Computed properties of SnCuGe (F-43m)

SnCuGe was derived from SnCoGe (F-43m) by replacing Co by Cu.

r2SCAN: meta-GGA DFT (our DFT code), gave the structure
PBEsol: plane-wave DFT (our DFT code), relaxed for itself

Computing times, on virtual CPUs of a shared AMD EPYC server
Method | k-points | One run
r2SCAN (our DFT code) | 11×11×11 | 26 s on 1 CPU
PBEsol (our DFT code) | 11×11×11 | 21 s on 1 CPU
MS0 (VASP) | 11×11×11 | not given
revTPSS (VASP) | 11×11×11 | not given
HSE06 (our DFT code) | 9×9×9 | 25 s on 4 CPUs
HISS (our DFT code) | 9×9×9 | 25 s on 4 CPUs
One run is the wall time to compute the 3-atom cell from scratch, at fixed geometry with those k-points, plus any analysis of its bands, orbitals and charges, which differs between methods.

The plasma energy is the unscreened one, from the bands' slopes on the Fermi surface, which was sampled on a fine grid of its own, and not on the k-mesh. It is not the plasmon's energy, which is shifted by transitions between bands. Among metals that have been measured, Drude fits to optical data mostly come within 10% of such values for simple and noble metals. They are up to about 40% lower for transition metals and their compounds, and lower still for strongly correlated ones. The product ρλ of resistivity and mean free path follows from the Fermi surface alone, which was sampled on a fine grid of its own, and not on the k-mesh. It assumes one mean free path λ for all electrons, and gives neither ρ nor λ by itself. The smaller it is, the less resistivity a thin film's or wire's surfaces add. As a guide to real films it is rough: among metals that have been measured, fits to resistivity against thickness match it for some, and are larger for most, at times tenfold.

The crystal is cubic (F-43m). Its primitive cell in POSCAR format:
SnCuGe
1.0
0 3.0828 3.0828
3.0828 0 3.0828
3.0828 3.0828 0
Cu Ge Sn
1 1 1
Direct
0 0 0
0.25 0.25 0.25
0.75 0.75 0.75

At 0 K, AM05 in the program VASP finds no imaginary vibration at the zone centre. In r2SCAN it is unstable against its elements.

Formation energy (eV/atom): r2SCAN gives 0.174, PBEsol gives 0.062
Volume per atom (Å³): r2SCAN gives 19.53, PBEsol gives 19.25
Drude plasma energy (mean over directions), in eV: r2SCAN gives 8.86, PBEsol gives 8.86
Resistivity times mean free path, ρλ (mean over directions), in 10⁻¹⁶ Ω m²: r2SCAN gives 8.0, PBEsol gives 7.7

It has no band gap in r2SCAN, and the states at the Fermi level are mainly Sn p and Ge p. It has none in HSE06 or HISS either.